Relaxed structures: Sc2PtPd

One point defect at a time was put into Sc2PtPd: Pd-on-Sc antisite; Pd-on-Pt antisite. The perfect cell has 32 atoms. Its lattice was held, and the atoms relaxed.

Sc2PtPd (Fm-3m), relaxed in r2SCAN (our DFT code):
{"group": "Fm-3m", "cell": {"a": 6.573}, "sites": [["Pd", "4a", 0, 0, 0], ["Pt", "4b", 0, 0, 0.5], ["Sc", "8c", 0.25, 0.25, 0.25]]}

Sc2PtPd (Fm-3m), relaxed in PBEsol (our DFT code):
{"group": "Fm-3m", "cell": {"a": 6.522}, "sites": [["Pd", "4a", 0, 0, 0], ["Pt", "4b", 0, 0, 0.5], ["Sc", "8c", 0.25, 0.25, 0.25]]}

Sc2PtPd (Fm-3m), relaxed in TM (VASP):
{"group": "Fm-3m", "cell": {"a": 6.559}, "sites": [["Pd", "4a", 0, 0, 0], ["Pt", "4b", 0, 0, 0.5], ["Sc", "8c", 0.25, 0.25, 0.25]]}

Sc2PtPd (Fm-3m), relaxed in r2SCAN+SOC (our DFT code):
{"group": "Fm-3m", "cell": {"a": 6.568}, "sites": [["Pd", "4a", 0, 0, 0], ["Pt", "4b", 0, 0, 0.5], ["Sc", "8c", 0.25, 0.25, 0.25]]}

A neutral Pd-on-Sc antisite in Sc2PtPd (Fm-3m), 32-atom cell, relaxed in r2SCAN (our DFT code):
{"group": "F-43m", "cell": {"a": 13.146}, "sites": [["Pd", "4a", 0, 0, 0], ["Pd", "16e", 0.1201, 0.1201, 0.6201], ["Pd", "16e", 0.13, 0.13, 0.13], ["Pt", "16e", 0.1242, 0.1242, 0.3758], ["Pt", "16e", 0.1312, 0.1312, 0.8688], ["Sc", "4b", 0, 0, 0.5], ["Sc", "4c", 0.25, 0.25, 0.25], ["Sc", "4d", 0.25, 0.25, 0.75], ["Sc", "24f", 0, 0, 0.2363], ["Sc", "24g", 0.001, 0.25, 0.75]]}

A neutral Pd-on-Sc antisite in Sc2PtPd (Fm-3m), 32-atom cell, relaxed in PBEsol (our DFT code):
{"group": "F-43m", "cell": {"a": 13.044}, "sites": [["Pd", "4a", 0, 0, 0], ["Pd", "16e", 0.1205, 0.1205, 0.6205], ["Pd", "16e", 0.1297, 0.1297, 0.1297], ["Pt", "16e", 0.1241, 0.1241, 0.3759], ["Pt", "16e", 0.1308, 0.1308, 0.8692], ["Sc", "4b", 0, 0, 0.5], ["Sc", "4c", 0.25, 0.25, 0.25], ["Sc", "4d", 0.25, 0.25, 0.75], ["Sc", "24f", 0, 0, 0.2367], ["Sc", "24g", 0.001, 0.25, 0.75]]}

A neutral Pd-on-Sc antisite in Sc2PtPd (Fm-3m), 32-atom cell, relaxed in TM (VASP):
{"group": "F-43m", "cell": {"a": 13.119}, "sites": [["Pd", "4a", 0, 0, 0], ["Pd", "16e", 0.1212, 0.1212, 0.6212], ["Pd", "16e", 0.1286, 0.1286, 0.1286], ["Pt", "16e", 0.1242, 0.1242, 0.3758], ["Pt", "16e", 0.13, 0.13, 0.87], ["Sc", "4b", 0, 0, 0.5], ["Sc", "4c", 0.25, 0.25, 0.25], ["Sc", "4d", 0.25, 0.25, 0.75], ["Sc", "24f", 0, 0, 0.2389], ["Sc", "24g", 0.0005, 0.25, 0.75]]}

A neutral Pd-on-Sc antisite in Sc2PtPd (Fm-3m), 32-atom cell, relaxed in r2SCAN+SOC (our DFT code):
{"group": "F-43m", "cell": {"a": 13.137}, "sites": [["Pd", "4a", 0, 0, 0], ["Pd", "16e", 0.1201, 0.1201, 0.6201], ["Pd", "16e", 0.1299, 0.1299, 0.1299], ["Pt", "16e", 0.1243, 0.1243, 0.3757], ["Pt", "16e", 0.131, 0.131, 0.869], ["Sc", "4b", 0, 0, 0.5], ["Sc", "4c", 0.25, 0.25, 0.25], ["Sc", "4d", 0.25, 0.25, 0.75], ["Sc", "24f", 0, 0, 0.2365], ["Sc", "24g", 0.0011, 0.25, 0.75]]}

A neutral Pd-on-Pt antisite in Sc2PtPd (Fm-3m), 32-atom cell, relaxed in r2SCAN (our DFT code):
{"group": "Fm-3m", "cell": {"a": 13.146}, "sites": [["Pd", "4b", 0, 0, 0.5], ["Pd", "8c", 0.25, 0.25, 0.25], ["Pd", "24e", 0, 0, 0.2509], ["Pt", "4a", 0, 0, 0], ["Pt", "24d", 0, 0.25, 0.25], ["Sc", "32f", 0.1248, 0.1248, 0.1248], ["Sc", "32f", 0.1255, 0.1255, 0.3745]]}

A neutral Pd-on-Pt antisite in Sc2PtPd (Fm-3m), 32-atom cell, relaxed in PBEsol (our DFT code):
{"group": "Fm-3m", "cell": {"a": 13.044}, "sites": [["Pd", "4b", 0, 0, 0.5], ["Pd", "8c", 0.25, 0.25, 0.25], ["Pd", "24e", 0, 0, 0.2506], ["Pt", "4a", 0, 0, 0], ["Pt", "24d", 0, 0.25, 0.25], ["Sc", "32f", 0.1249, 0.1249, 0.1249], ["Sc", "32f", 0.1254, 0.1254, 0.3746]]}

A neutral Pd-on-Pt antisite in Sc2PtPd (Fm-3m), 32-atom cell, relaxed in TM (VASP):
{"group": "Fm-3m", "cell": {"a": 13.119}, "sites": [["Pd", "4b", 0, 0, 0.5], ["Pd", "8c", 0.25, 0.25, 0.25], ["Pd", "24e", 0, 0, 0.2501], ["Pt", "4a", 0, 0, 0], ["Pt", "24d", 0, 0.25, 0.25], ["Sc", "32f", 0.125, 0.125, 0.125], ["Sc", "32f", 0.1253, 0.1253, 0.3747]]}

A neutral Pd-on-Pt antisite in Sc2PtPd (Fm-3m), 32-atom cell, relaxed in r2SCAN+SOC (our DFT code):
{"group": "Fm-3m", "cell": {"a": 13.137}, "sites": [["Pd", "4b", 0, 0, 0.5], ["Pd", "8c", 0.25, 0.25, 0.25], ["Pd", "24e", 0, 0, 0.2507], ["Pt", "4a", 0, 0, 0], ["Pt", "24d", 0, 0.25, 0.25], ["Sc", "32f", 0.1248, 0.1248, 0.1248], ["Sc", "32f", 0.1256, 0.1256, 0.3744]]}
